Relaxed structures: Cd5HgTe6

One point defect at a time was put into Cd5HgTe6: Cd vacancy (site 5 of 5); Te vacancy (site 5 of 6). The perfect cell has 36 atoms. Its lattice was held, and the atoms relaxed.

A neutral Cd vacancy (site 5 of 5) in Cd5HgTe6 (P3m1), 36-atom cell, spin-polarized, relaxed in PBE (VASP):
{"group": "P31m", "cell": {"a": 8.106, "c": 23.023}, "sites": [["Cd", "1a", 0, 0, 0.4969], ["Cd", "1a", 0, 0, 0.8349], ["Cd", "2b", "1/3", "2/3", 0.1709], ["Cd", "2b", "1/3", "2/3", 0.4964], ["Cd", "2b", "1/3", "2/3", 0.8364], ["Cd", "3c", 0, 0.3213, 0.0049], ["Cd", "3c", 0, 0.3332, 0.327], ["Hg", "3c", 0, 0.3342, 0.6652], ["Te", "1a", 0, 0, 0.0534], ["Te", "1a", 0, 0, 0.3731], ["Te", "1a", 0, 0, 0.7089], ["Te", "2b", "1/3", "2/3", 0.0434], ["Te", "2b", "1/3", "2/3", 0.3721], ["Te", "2b", "1/3", "2/3", 0.71], ["Te", "3c", 0, 0.3139, 0.2043], ["Te", "3c", 0, 0.3321, 0.8776], ["Te", "3c", 0, 0.3338, 0.5403]]}

A neutral Te vacancy (site 5 of 6) in Cd5HgTe6 (P3m1), 36-atom cell, relaxed in PBE (VASP):
35
Lattice="7.0197 4.0528 0 7.0197 -4.0528 0 0 0 -23.0232" pbc="T T T"
Cd 7.089 -1.325 -22.988
Te 11.665 -1.36 -20.166
Te 9.33 2.709 -20.182
Te 6.988 -1.358 -20.118
Cd 9.336 -2.71 -19.193
Cd 11.652 1.34 -19.214
Cd 6.997 1.359 -19.215
Te 2.34 1.338 -16.301
Te 7.023 1.337 -16.316
Te 11.701 1.34 -16.316
Hg 4.687 2.691 -15.353
Hg 7.021 -1.362 -15.333
Hg 9.363 2.685 -15.346
Te 7.045 -1.374 -12.406
Te 4.708 2.677 -12.449
Te 9.388 2.68 -12.446
Cd 2.386 1.32 -11.479
Cd 7.051 1.349 -11.483
Cd 11.709 1.312 -11.485
Te 2.463 1.267 -8.583
Te 11.698 1.29 -8.577
Te 7.07 1.401 -8.58
Cd 7.095 -1.376 -8.242
Cd 9.417 2.634 -7.421
Cd 4.724 2.689 -7.449
Te 2.391 -1.12 -4.641
Te 4.757 2.477 -4.65
Cd 8.712 -1.562 -3.884
Cd 7.362 0.989 -3.876
Cd 11.28 1.042 -3.717
Te 9.3 -2.687 -1.095
Te 6.962 1.345 -0.974
Te 4.677 -2.68 -0.921
Cd 9.293 2.727 -0.067
Cd 11.601 -1.367 -0.042
